Crystal record: HfTiMo2Si4 (Pm)

The starting structure is that of TiSi (Pnma), with 1/2 of the Ti replaced by Mo and 1/4 of the Ti replaced by Hf in one ordered arrangement.

PBEsol: plane-wave DFT (Quantum ESPRESSO), gave the structure
PET-OMat-S: machine-learned potential, relaxed for itself
r2SCAN: meta-GGA DFT (VASP), at the PBEsol geometry

Computing times, on virtual CPUs of a shared server
Method | k-points | One run
PBEsol (Quantum ESPRESSO) | 7×9×6 | 2.7 min on 8 CPUs
r2SCAN (VASP) | 7×9×6 | not given
PET-OMat-S | n/a | under 1 s on 1 CPU
One run is the wall time to compute the 8-atom cell from scratch, at fixed geometry with those k-points, plus any analysis of its bands, orbitals and charges, which differs between methods.

The density of states is a broadened average over interpolated bands, and can be 20% or more from the value at the Fermi level itself. The orbitals' densities at the program's own Fermi level add up to more than the PBEsol density of states. Two such values in three are over 10% too low, and some by half.

data_HfTiMo2Si4
_symmetry_space_group_name_H-M 'Pm'
_symmetry_Int_Tables_number 6
_cell_length_a 4.885
_cell_length_b 3.967
_cell_length_c 6.109
_cell_angle_alpha 90
_cell_angle_beta 90.81
_cell_angle_gamma 90
loop_
_atom_site_label
_atom_site_fract_x
_atom_site_fract_y
_atom_site_fract_z
Si1 0.8502 0.5 0.5181
Si2 0.1544 0 0.4379
Si3 0.3511 0 0.9776
Si4 0.6428 0.5 0.0671
Ti1 0.3588 0.5 0.6796
Mo1 0.6437 0 0.3214
Mo2 0.1424 0.5 0.1791
Hf1 0.8565 0 0.8193

At 0 K, PET-OMat-S finds no imaginary vibration in a supercell of 64 atoms.

Formation energy (eV/atom): PBEsol gives −0.598, PET-OMat-S gives −0.525
Volume per atom (Å³): PBEsol gives 14.80, PET-OMat-S gives 15.11
Bulk modulus (GPa): PET-OMat-S gives 171
Density of states at E_F (states/eV per atom): PBEsol gives 0.34, r2SCAN gives 0.27

It has no band gap in PBEsol, and the states at the Fermi level are mainly Mo d and Ti d.